Relaxed structures: Sc2FeCo3

Biaxial strain was applied to Sc2FeCo3 in the (0001) plane. Positive strain is tensile. Indices refer to the conventional cell of the ordered crystal (R-3m). On the cubic axes of the simpler crystal in which Fe and Co aren't told apart, (0001) is of the type {111}. The atoms and the rest of the lattice relaxed, so that the only stress is the imposed one.

Sc2FeCo3 (R-3m), spin-polarized, relaxed in LDA (our DFT code) (doubtful):
{"group": "R-3m", "cell": {"a": 4.794, "c": 11.296}, "sites": [["Co", "9d", 0, 0.5, 0.5], ["Fe", "3a", 0, 0, 0], ["Sc", "6c", 0, 0, 0.374]]}

Sc2FeCo3 (R-3m), -1.6% biaxial strain in the (0001) plane, spin-polarized, relaxed in PBEsol (VASP) (doubtful):
{"group": "R-3m", "cell": {"a": 4.796, "c": 11.54}, "sites": [["Co", "9d", 0, 0.5, 0.5], ["Fe", "3a", 0, 0, 0], ["Sc", "6c", 0, 0, 0.3747]]}

Sc2FeCo3 (R-3m), -1.6% biaxial strain in the (0001) plane, spin-polarized, relaxed in LDA (our DFT code) (doubtful):
{"group": "R-3m", "cell": {"a": 4.717, "c": 11.45}, "sites": [["Co", "9d", 0, 0.5, 0.5], ["Fe", "3a", 0, 0, 0], ["Sc", "6c", 0, 0, 0.3748]]}

Sc2FeCo3 (R-3m), -1.6% biaxial strain in the (0001) plane, spin-polarized, relaxed in r2SCAN (our DFT code) (doubtful):
{"group": "R-3m", "cell": {"a": 4.888, "c": 11.867}, "sites": [["Co", "9d", 0, 0.5, 0.5], ["Fe", "3a", 0, 0, 0], ["Sc", "6c", 0, 0, 0.375]]}

Sc2FeCo3 (R-3m), -0.8% biaxial strain in the (0001) plane, spin-polarized, relaxed in PBEsol (VASP) (doubtful):
{"group": "R-3m", "cell": {"a": 4.835, "c": 11.469}, "sites": [["Co", "9d", 0, 0.5, 0.5], ["Fe", "3a", 0, 0, 0], ["Sc", "6c", 0, 0, 0.3742]]}

Sc2FeCo3 (R-3m), -0.8% biaxial strain in the (0001) plane, spin-polarized, relaxed in LDA (our DFT code) (doubtful):
{"group": "R-3m", "cell": {"a": 4.755, "c": 11.371}, "sites": [["Co", "9d", 0, 0.5, 0.5], ["Fe", "3a", 0, 0, 0], ["Sc", "6c", 0, 0, 0.3744]]}

Sc2FeCo3 (R-3m), -0.8% biaxial strain in the (0001) plane, spin-polarized, relaxed in r2SCAN (our DFT code) (doubtful):
{"group": "R-3m", "cell": {"a": 4.928, "c": 11.786}, "sites": [["Co", "9d", 0, 0.5, 0.5], ["Fe", "3a", 0, 0, 0], ["Sc", "6c", 0, 0, 0.3743]]}

Sc2FeCo3 (R-3m), +0.8% biaxial strain in the (0001) plane, spin-polarized, relaxed in PBEsol (VASP) (doubtful):
{"group": "R-3m", "cell": {"a": 4.913, "c": 11.37}, "sites": [["Co", "9d", 0, 0.5, 0.5], ["Fe", "3a", 0, 0, 0], ["Sc", "6c", 0, 0, 0.3733]]}

Sc2FeCo3 (R-3m), +0.8% biaxial strain in the (0001) plane, spin-polarized, relaxed in LDA (our DFT code) (doubtful):
{"group": "R-3m", "cell": {"a": 4.832, "c": 11.223}, "sites": [["Co", "9d", 0, 0.5, 0.5], ["Fe", "3a", 0, 0, 0], ["Sc", "6c", 0, 0, 0.3735]]}

Sc2FeCo3 (R-3m), +0.8% biaxial strain in the (0001) plane, spin-polarized, relaxed in r2SCAN (our DFT code) (doubtful):
{"group": "R-3m", "cell": {"a": 5.008, "c": 11.636}, "sites": [["Co", "9d", 0, 0.5, 0.5], ["Fe", "3a", 0, 0, 0], ["Sc", "6c", 0, 0, 0.3729]]}

Sc2FeCo3 (R-3m), +1.6% biaxial strain in the (0001) plane, spin-polarized, relaxed in PBEsol (VASP) (doubtful):
{"group": "R-3m", "cell": {"a": 4.952, "c": 11.315}, "sites": [["Co", "9d", 0, 0.5, 0.5], ["Fe", "3a", 0, 0, 0], ["Sc", "6c", 0, 0, 0.3728]]}

Sc2FeCo3 (R-3m), +1.6% biaxial strain in the (0001) plane, spin-polarized, relaxed in LDA (our DFT code) (doubtful):
{"group": "R-3m", "cell": {"a": 4.871, "c": 11.153}, "sites": [["Co", "9d", 0, 0.5, 0.5], ["Fe", "3a", 0, 0, 0], ["Sc", "6c", 0, 0, 0.373]]}

Sc2FeCo3 (R-3m), +1.6% biaxial strain in the (0001) plane, spin-polarized, relaxed in r2SCAN (our DFT code) (doubtful):
{"group": "R-3m", "cell": {"a": 5.047, "c": 11.568}, "sites": [["Co", "9d", 0, 0.5, 0.5], ["Fe", "3a", 0, 0, 0], ["Sc", "6c", 0, 0, 0.3721]]}

Sc2FeCo3 (R-3m), +1.6% biaxial strain in the (0001) plane, other dimensions held, spin-polarized, relaxed in PBEsol (VASP):
{"group": "R-3m", "cell": {"a": 4.952, "c": 11.409}, "sites": [["Co", "9d", 0, 0.5, 0.5], ["Fe", "3a", 0, 0, 0], ["Sc", "6c", 0, 0, 0.3731]]}

Sc2FeCo3 (R-3m), +1.6% biaxial strain in the (0001) plane, other dimensions held, spin-polarized, relaxed in LDA (our DFT code) (doubtful):
{"group": "R-3m", "cell": {"a": 4.871, "c": 11.296}, "sites": [["Co", "9d", 0, 0.5, 0.5], ["Fe", "3a", 0, 0, 0], ["Sc", "6c", 0, 0, 0.3733]]}

Sc2FeCo3 (R-3m), +1.6% biaxial strain in the (0001) plane, other dimensions held, spin-polarized, relaxed in r2SCAN (our DFT code) (doubtful):
{"group": "R-3m", "cell": {"a": 5.047, "c": 11.709}, "sites": [["Co", "9d", 0, 0.5, 0.5], ["Fe", "3a", 0, 0, 0], ["Sc", "6c", 0, 0, 0.3725]]}
